Relaxed structures: Pt4Pd3Ni

One point defect at a time was put into Pt4Pd3Ni: Pd-on-Ni antisite; Pd vacancy (next to 2 Ni, 2 Pd and 8 Pt); Ni-on-Pt antisite (next to 1 Ni, 7 Pd and 4 Pt). The perfect cell has 32 atoms. Its lattice was held, and the atoms relaxed.

A neutral Pd-on-Ni antisite in Pt4Pd3Ni (C2/m), 32-atom cell, spin-polarized, relaxed in r2SCAN:
{"group": "C2/m", "cell": {"a": 15.544, "b": 7.742, "c": 8.741, "beta": 116.67}, "sites": [["Ni", "2b", 0, 0.5, 0], ["Ni", "4h", 0, 0.2504, 0.5], ["Pd", "2a", 0, 0, 0], ["Pd", "4f", 0.25, 0.25, 0.5], ["Pd", "4i", 0.1223, 0, 0.5015], ["Pd", "4i", 0.1224, 0.5, 0.5011], ["Pd", "4i", 0.2492, 0, 0.9998], ["Pd", "8j", 0.1239, 0.2535, 0.002], ["Pt", "4i", 0.0606, 0.5, 0.7469], ["Pt", "4i", 0.0607, 0, 0.746], ["Pt", "4i", 0.185, 0.5, 0.2482], ["Pt", "4i", 0.1875, 0, 0.2518], ["Pt", "8j", 0.0611, 0.2527, 0.2512], ["Pt", "8j", 0.1836, 0.2501, 0.7464]]}

A neutral Pd-on-Ni antisite in Pt4Pd3Ni (C2/m), 32-atom cell, spin-polarized, relaxed in PBEsol:
{"group": "C2/m", "cell": {"a": 15.432, "b": 7.7, "c": 8.621, "beta": 116.61}, "sites": [["Ni", "2b", 0, 0.5, 0], ["Ni", "4h", 0, 0.2508, 0.5], ["Pd", "2a", 0, 0, 0], ["Pd", "4f", 0.25, 0.25, 0.5], ["Pd", "4i", 0.122, 0, 0.5004], ["Pd", "4i", 0.1222, 0.5, 0.5018], ["Pd", "4i", 0.2487, 0, 0.9996], ["Pd", "8j", 0.1237, 0.2541, 0.0023], ["Pt", "4i", 0.0607, 0, 0.7457], ["Pt", "4i", 0.0609, 0.5, 0.7484], ["Pt", "4i", 0.1861, 0.5, 0.2501], ["Pt", "4i", 0.187, 0, 0.2513], ["Pt", "8j", 0.0607, 0.2532, 0.2516], ["Pt", "8j", 0.1844, 0.25, 0.7475]]}

A neutral Pd vacancy (next to 2 Ni, 2 Pd and 8 Pt) in Pt4Pd3Ni (C2/m), 32-atom cell, spin-polarized, relaxed in r2SCAN:
31
Lattice="0 -7.742 0 8.7407 0 -0.001 -3.4872 3.871 6.9457" pbc="T T T"
Ni 0.004 0 0.003
Pt 1.771 -5.802 0.842
Pt 6.087 -3.871 0.788
Pt 1.771 -1.94 0.842
Pt 6.096 0 0.821
Pd -0.846 -5.796 1.689
Pd 3.529 -3.871 1.717
Pd -0.846 -1.946 1.689
Pd 3.522 0 1.707
Pt 5.237 -5.809 2.563
Pt 0.884 -3.871 2.575
Pt 5.237 -1.933 2.563
Pt 0.866 0 2.581
Pd 6.98 -3.871 3.472
Pd 2.604 -1.879 3.517
Pd -1.736 0 3.469
Pd 2.604 1.879 3.517
Pt 4.355 -3.871 4.402
Pt 0.038 -1.894 4.395
Pt 4.355 0 4.418
Pt 0.038 1.894 4.395
Pd 1.726 -3.871 5.232
Pd 6.098 -1.923 5.251
Pd 6.098 1.923 5.251
Pt -0.854 -3.871 6.085
Pt 3.465 -1.895 6.094
Pt -0.766 0 6.093
Pt 3.465 1.895 6.094
Ni 0.907 -1.887 6.903
Ni -3.486 0 6.944
Ni 0.907 1.887 6.903

A neutral Pd vacancy (next to 2 Ni, 2 Pd and 8 Pt) in Pt4Pd3Ni (C2/m), 32-atom cell, spin-polarized, relaxed in PBEsol:
31
Lattice="0 -7.7002 0 8.6208 0 -0.011 -3.4473 3.8501 6.9031" pbc="T T T"
Ni 8.607 -3.85 -0.003
Pt 1.746 -5.77 0.838
Pt 5.997 -3.85 0.755
Pt 1.746 -1.93 0.838
Pt 6.043 0 0.804
Pd -0.833 -5.763 1.68
Pd 3.478 -3.85 1.698
Pd -0.833 -1.937 1.68
Pd 3.481 0 1.684
Pt 5.165 -5.775 2.539
Pt 5.165 -1.925 2.539
Pt 0.872 -3.85 2.576
Pt 0.861 0 2.579
Pd 6.882 -3.85 3.441
Pd -1.72 0 3.444
Pd 2.566 -1.873 3.49
Pd 2.566 1.873 3.49
Pt 4.291 -3.85 4.359
Pt 0.028 -1.882 4.365
Pt 4.277 0 4.364
Pt 0.028 1.882 4.365
Pd 1.691 -3.85 5.206
Pd 6.005 -1.905 5.211
Pd 6.005 1.905 5.211
Pt 3.411 -1.886 6.046
Pt 3.411 1.886 6.046
Pt -0.855 -3.85 6.054
Pt -0.78 0 6.054
Ni -3.428 -3.85 6.901
Ni 0.884 -1.88 6.858
Ni 0.884 1.88 6.858

A neutral Ni-on-Pt antisite (next to 1 Ni, 7 Pd and 4 Pt) in Pt4Pd3Ni (C2/m), 32-atom cell, spin-polarized, relaxed in r2SCAN:
32
Lattice="0 -7.742 0 8.7407 0 -0.001 -3.4872 3.871 6.9457" pbc="T T T"
Ni 8.735 -3.871 0.007
Ni 0.015 0 0.004
Pt 6.094 -3.871 0.835
Pt 6.161 0 0.834
Pt 1.732 -5.844 0.868
Pt 1.732 -1.898 0.868
Pd -0.813 -5.848 1.715
Pd 3.509 -3.871 1.704
Pd -0.813 -1.894 1.715
Pd 3.52 0 1.712
Pt 0.868 -3.871 2.545
Pt 5.249 -5.816 2.552
Pt 5.249 -1.926 2.552
Ni 0.883 0 2.594
Pd -1.735 -3.871 3.463
Pd 2.598 -1.907 3.458
Pd -1.719 0 3.474
Pd 2.598 1.907 3.458
Pt 4.377 -3.871 4.359
Pt 0.012 -1.923 4.374
Pt 4.379 0 4.385
Pt 0.012 1.923 4.374
Pd 1.722 -3.871 5.235
Pd 1.72 0 5.219
Pd 6.101 -1.934 5.251
Pd 6.101 1.934 5.251
Pt -0.876 -3.871 6.118
Pt 3.507 -1.93 6.1
Pt -0.862 0 6.106
Pt 3.507 1.93 6.1
Ni 0.877 -1.94 6.944
Ni 0.877 1.94 6.944

A neutral Ni-on-Pt antisite (next to 1 Ni, 7 Pd and 4 Pt) in Pt4Pd3Ni (C2/m), 32-atom cell, spin-polarized, relaxed in PBEsol:
32
Lattice="0 -7.7002 0 8.6208 0 -0.011 -3.4473 3.8501 6.9031" pbc="T T T"
Ni -0.002 -3.85 0.018
Ni 0.011 0 0.015
Pt 1.72 -5.807 0.85
Pt 6.037 -3.85 0.828
Pt 1.72 -1.893 0.85
Pt 6.039 0 0.819
Pd -0.804 -5.815 1.697
Pd 3.473 -3.85 1.69
Pd -0.804 -1.885 1.697
Pd 3.459 0 1.693
Pt 5.178 -5.784 2.544
Pt 0.865 -3.85 2.54
Pt 5.178 -1.916 2.544
Ni 0.873 0 2.551
Pd -1.715 -3.85 3.441
Pd 2.565 -1.899 3.436
Pd -1.693 0 3.446
Pd 2.565 1.899 3.436
Pt 4.311 -3.85 4.341
Pt 0.003 -1.908 4.329
Pt 4.306 0 4.346
Pt 0.003 1.908 4.329
Pd 1.69 -3.85 5.194
Pd 6.007 -1.922 5.209
Pd 1.681 0 5.189
Pd 6.007 1.922 5.209
Pt -0.864 -3.85 6.066
Pt 3.441 -1.922 6.063
Pt -0.867 0 6.073
Pt 3.441 1.922 6.063
Ni 0.855 -1.926 6.896
Ni 0.855 1.926 6.896
